Relaxed structures: In3AlN4

One point defect at a time was put into In3AlN4: N vacancy (site 4 of 4); In-on-Al antisite; In vacancy (site 2 of 3). The perfect cell has 32 atoms. Its lattice was held, and the atoms relaxed.

In3AlN4 (P3m1), relaxed in PBEsol (Quantum ESPRESSO):
{"group": "P3m1", "cell": {"a": 3.419, "c": 11.171}, "sites": [["Al", "1a", 0, 0, 0.2535], ["In", "1a", 0, 0, 0.7508], ["In", "1c", "2/3", "1/3", 0.0126], ["In", "1c", "2/3", "1/3", 0.4896], ["N", "1a", 0, 0, 0.421], ["N", "1a", 0, 0, 0.943], ["N", "1c", "2/3", "1/3", 0.2078], ["N", "1c", "2/3", "1/3", 0.6817]]}

A neutral N vacancy (site 4 of 4) in In3AlN4 (P3m1), 32-atom cell, spin-polarized, relaxed in PBEsol (Quantum ESPRESSO):
{"group": "P3m1", "cell": {"a": 6.838, "c": 11.171}, "sites": [["Al", "1c", "2/3", "1/3", 0.253], ["Al", "3d", 0.1668, 0.3336, 0.2535], ["In", "1a", 0, 0, 0.0139], ["In", "1a", 0, 0, 0.4915], ["In", "1c", "2/3", "1/3", 0.7523], ["In", "3d", 0.0009, 0.5005, 0.0114], ["In", "3d", 0.1592, 0.3184, 0.7484], ["In", "3d", 0.5005, 0.001, 0.4905], ["N", "1a", 0, 0, 0.2091], ["N", "1c", "2/3", "1/3", 0.4207], ["N", "1c", "2/3", "1/3", 0.9441], ["N", "3d", 0.0008, 0.5004, 0.208], ["N", "3d", 0.0019, 0.5009, 0.6829], ["N", "3d", 0.1658, 0.3317, 0.9412], ["N", "3d", 0.1665, 0.333, 0.4221]]}

A neutral In-on-Al antisite in In3AlN4 (P3m1), 32-atom cell, relaxed in PBEsol (Quantum ESPRESSO):
{"group": "P3m1", "cell": {"a": 6.838, "c": 11.171}, "sites": [["Al", "3d", 0.5026, 0.0051, 0.2527], ["In", "1a", 0, 0, 0.2499], ["In", "1a", 0, 0, 0.7513], ["In", "1b", "1/3", "2/3", 0.0145], ["In", "1b", "1/3", "2/3", 0.4867], ["In", "3d", 0.0028, 0.5014, 0.7509], ["In", "3d", 0.3372, 0.1686, 0.0089], ["In", "3d", 0.338, 0.169, 0.4939], ["N", "1a", 0, 0, 0.4384], ["N", "1a", 0, 0, 0.9448], ["N", "1b", "1/3", "2/3", 0.209], ["N", "1b", "1/3", "2/3", 0.6787], ["N", "3d", 0.0034, 0.5017, 0.9415], ["N", "3d", 0.3346, 0.1673, 0.685], ["N", "3d", 0.3597, 0.1799, 0.2022], ["N", "3d", 0.5007, 0.0014, 0.4206]]}

A neutral In vacancy (site 2 of 3) in In3AlN4 (P3m1), 32-atom cell, spin-polarized, relaxed in PBEsol (Quantum ESPRESSO):
{"group": "P3m1", "cell": {"a": 6.838, "c": 11.171}, "sites": [["Al", "1a", 0, 0, 0.2496], ["Al", "3d", 0.5, 0.0001, 0.2529], ["In", "1b", "1/3", "2/3", 0.0137], ["In", "1b", "1/3", "2/3", 0.4883], ["In", "3d", 0.0042, 0.5021, 0.7516], ["In", "3d", 0.3322, 0.1661, 0.489], ["In", "3d", 0.3398, 0.1699, 0.0117], ["N", "1a", 0, 0, 0.4181], ["N", "1a", 0, 0, 0.9718], ["N", "1b", "1/3", "2/3", 0.2074], ["N", "1b", "1/3", "2/3", 0.6804], ["N", "3d", 0.0005, 0.5003, 0.4196], ["N", "3d", 0.0021, 0.501, 0.9427], ["N", "3d", 0.3358, 0.1679, 0.2079], ["N", "3d", 0.3544, 0.1772, 0.6778]]}
